Relaxed structures: Ge2N2O

The amount of Re in Ge2N2O was varied, by putting it in place of one Ge atom in cells of 30, 20 and 10 atoms. In each cell the atoms and the lattice relaxed.

Re substituting for Ge in Ge2N2O (Cmc21), 8.33% Re, spin-polarized, relaxed in HSE06:
30
Lattice="-4.7174 -2.8679 5.1192 4.7662 -2.9085 5.1407 -0.0131 5.8313 5.1609" pbc="T T T"
Ge -1.603 -0.885 2.619
Ge 1.672 -0.905 2.619
O 0.032 -1.337 3.065
Ge -3.051 -1.981 5.134
Ge 3.163 -1.981 5.143
Ge -1.614 0.891 5.158
Ge 1.703 0.863 5.176
O 0.048 1.314 5.544
N -1.955 -0.746 5.936
N 2.07 -0.751 5.954
Ge -1.619 -0.877 7.724
Ge 1.733 -0.895 7.75
Ge -3.058 2.033 7.696
Ge 3.076 2.015 7.758
O 0.047 -1.283 8.11
N -2.657 -2.162 8.514
N 2.774 -2.186 8.529
N -2.066 0.726 8.51
N -2.692 3.649 8.512
N 2.744 3.652 8.528
N 2.094 0.699 8.561
Ge -1.834 0.932 10.291
Re 1.529 1.022 10.41
O 0.086 -4.316 10.581
O -0.198 1.586 10.583
N -1.994 -0.694 11.083
N 2.1 -0.728 11.06
N -2.864 2.205 11.089
N 2.845 2.232 11.125
O 0.038 -1.254 13.206

Re substituting for Ge in Ge2N2O (Cmc21), 8.33% Re, spin-polarized, relaxed in PBEsol:
30
Lattice="-4.7107 -2.866 5.1167 4.7645 -2.9125 5.1396 -0.0159 5.8315 5.158" pbc="T T T"
Ge -1.589 -0.894 2.608
Ge 1.663 -0.913 2.612
O 0.034 -1.407 3.093
Ge -3.055 -1.972 5.127
Ge 3.175 -1.971 5.133
Ge -1.599 0.899 5.149
Ge 1.692 0.87 5.169
O 0.051 1.372 5.596
N -1.914 -0.757 5.915
N 2.039 -0.76 5.936
Ge -1.603 -0.883 7.715
Ge 1.725 -0.903 7.746
Ge -3.072 2.029 7.683
Ge 3.082 2.007 7.754
O 0.049 -1.352 8.147
N 2.819 -2.176 8.503
N -2.691 -2.148 8.49
N -2.021 0.743 8.485
N -2.728 3.661 8.489
N 2.785 3.668 8.499
N 2.057 0.708 8.575
Ge -1.827 0.939 10.28
Re 1.515 1.029 10.416
O 0.095 -4.26 10.626
O -0.194 1.632 10.625
N 2.058 -0.731 11.028
N -1.949 -0.704 11.06
N -2.901 2.196 11.066
N 2.847 2.218 11.094
O 0.037 -1.328 13.249

Re substituting for Ge in Ge2N2O (Cmc21), 8.33% Re, spin-polarized, relaxed in r2SCAN:
30
Lattice="-4.7039 -2.8578 5.111 4.7566 -2.9041 5.133 -0.0163 5.8183 5.1539" pbc="T T T"
Ge -1.589 -0.888 2.612
Ge 1.662 -0.91 2.612
O 0.034 -1.379 3.083
Ge -3.049 -1.97 5.124
Ge 3.166 -1.969 5.13
Ge -1.601 0.895 5.148
Ge 1.694 0.866 5.166
O 0.05 1.349 5.567
N -1.921 -0.753 5.916
N 2.042 -0.758 5.934
Ge -1.605 -0.879 7.709
Ge 1.723 -0.901 7.736
Ge -3.06 2.024 7.681
Ge 3.076 2.005 7.745
O 0.047 -1.326 8.121
N 2.802 -2.172 8.504
N -2.678 -2.145 8.488
N -2.029 0.737 8.485
N 2.059 0.705 8.544
N -2.716 3.651 8.487
N 2.766 3.653 8.501
Ge -1.823 0.94 10.273
Re 1.512 1.031 10.4
O 0.092 -4.265 10.591
O -0.207 1.636 10.602
N 2.066 -0.736 11.03
N -1.954 -0.697 11.053
N -2.894 2.192 11.061
N 2.856 2.22 11.097
O 0.038 -1.296 13.218

Re substituting for Ge in Ge2N2O (Cmc21), 12.5% Re, spin-polarized, relaxed in HSE06:
20
Lattice="-0.0411 5.8263 0.0361 4.7791 -2.9789 -5.1436 -4.7726 -2.9116 -5.1752" pbc="T T T"
O 0.063 -4.47 -10.016
Ge -1.641 -0.927 -7.653
Ge 1.677 -0.985 -7.639
O 0.005 -1.334 -7.199
N -2.694 -2.254 -6.938
N 2.753 -2.294 -6.933
N -2.127 0.667 -6.884
N 2.1 0.596 -6.838
Ge -3.086 -2.067 -5.16
Ge 3.185 -2.058 -5.169
Ge -1.873 0.86 -5.107
Re 1.514 0.951 -4.993
O -0.224 1.493 -4.83
N -2.029 -0.791 -4.352
N 2.102 -0.804 -4.375
N -2.905 2.13 -4.312
N 2.821 2.164 -4.275
Ge 1.708 -0.951 -2.594
Ge -1.664 -0.943 -2.558
O -0.015 4.505 -2.214

Re substituting for Ge in Ge2N2O (Cmc21), 12.5% Re, spin-polarized, relaxed in PBEsol:
20
Lattice="-0.0487 5.8288 0.0383 4.7788 -2.9884 -5.143 -4.7659 -2.9086 -5.1757" pbc="T T T"
O 0.075 -4.419 -9.958
Ge -1.63 -0.931 -7.656
Ge 1.668 -1 -7.636
O 0.003 -1.415 -7.17
N 2.808 -2.286 -6.965
N -2.735 -2.239 -6.959
N -2.08 0.69 -6.902
N 2.059 0.601 -6.818
Ge -3.091 -2.058 -5.165
Ge 3.2 -2.051 -5.183
Ge -1.869 0.87 -5.109
Re 1.501 0.957 -4.981
O -0.219 1.539 -4.783
N -1.984 -0.802 -4.374
N 2.061 -0.807 -4.405
N -2.94 2.127 -4.323
N 2.817 2.153 -4.294
Ge -1.65 -0.954 -2.563
Ge 1.694 -0.957 -2.605
O -0.02 4.422 -2.168

Re substituting for Ge in Ge2N2O (Cmc21), 12.5% Re, spin-polarized, relaxed in r2SCAN:
20
Lattice="-0.0467 5.8134 0.038 4.7707 -2.9787 -5.137 -4.7587 -2.9022 -5.1687" pbc="T T T"
O 0.072 -4.423 -9.973
Ge 1.666 -0.996 -7.63
Ge -1.627 -0.93 -7.642
O 0.005 -1.386 -7.168
N 2.784 -2.283 -6.942
N -2.717 -2.239 -6.943
N -2.087 0.678 -6.885
N 2.063 0.598 -6.832
Ge -3.083 -2.057 -5.156
Ge 3.191 -2.049 -5.169
Ge -1.863 0.866 -5.1
Re 1.499 0.956 -4.979
O -0.232 1.54 -4.788
N -1.99 -0.798 -4.36
N 2.069 -0.816 -4.385
N -2.935 2.116 -4.317
N 2.831 2.149 -4.278
Ge 1.698 -0.958 -2.595
Ge -1.65 -0.948 -2.558
O -0.018 4.443 -2.179

Re substituting for Ge in Ge2N2O (Cmc21), 25% Re, spin-polarized, relaxed in HSE06 (doubtful: two programs disagree under PBEsol):
10
Lattice="-0.0022 -0.1951 -5.1821 -4.856 -2.7731 -0.1133 -4.8947 2.8476 0.1059" pbc="T T T"
N -7.75 -0.825 -4.379
N -1.982 -0.88 -4.299
Ge -8.009 -1.012 -2.597
Ge -6.492 1.77 -2.433
O -4.821 2.081 -2.022
N -2.543 0.242 -1.571
N -7.142 0.283 -1.608
Re -3.204 -1.703 -0.195
O -4.991 -1.258 -0.117
Ge -1.828 0.952 0.018

Re substituting for Ge in Ge2N2O (Cmc21), 25% Re, spin-polarized, relaxed in PBEsol (doubtful: two programs disagree under PBEsol):
10
Lattice="0.0072 -0.2619 -5.1758 -4.9451 -2.745 -0.1413 -4.9536 2.7634 0.1545" pbc="T T T"
N -7.927 -0.892 -4.362
N -1.988 -0.949 -4.327
Ge -6.565 1.605 -2.392
Ge -3.262 1.613 -2.446
O -4.91 2.034 -1.942
N -7.236 0.102 -1.52
N -2.63 0.08 -1.531
Ge -6.74 -1.715 -0.158
Re -3.222 -1.632 -0.235
O -4.987 -1.123 -0.161

Re substituting for Ge in Ge2N2O (Cmc21), 25% Re, spin-polarized, relaxed in r2SCAN (doubtful: two programs disagree under PBEsol):
10
Lattice="0.014 -0.1839 -5.1741 -4.833 -2.7632 -0.0923 -4.8877 2.8646 0.1143" pbc="T T T"
N -7.751 -0.819 -4.366
N -1.949 -0.884 -4.296
Ge -7.974 -0.988 -2.574
Ge -6.459 1.797 -2.412
O -4.794 2.163 -1.981
N -2.549 0.241 -1.575
N -7.082 0.295 -1.586
Re -3.196 -1.718 -0.189
O -4.972 -1.211 -0.064
Ge -1.826 0.952 0.019
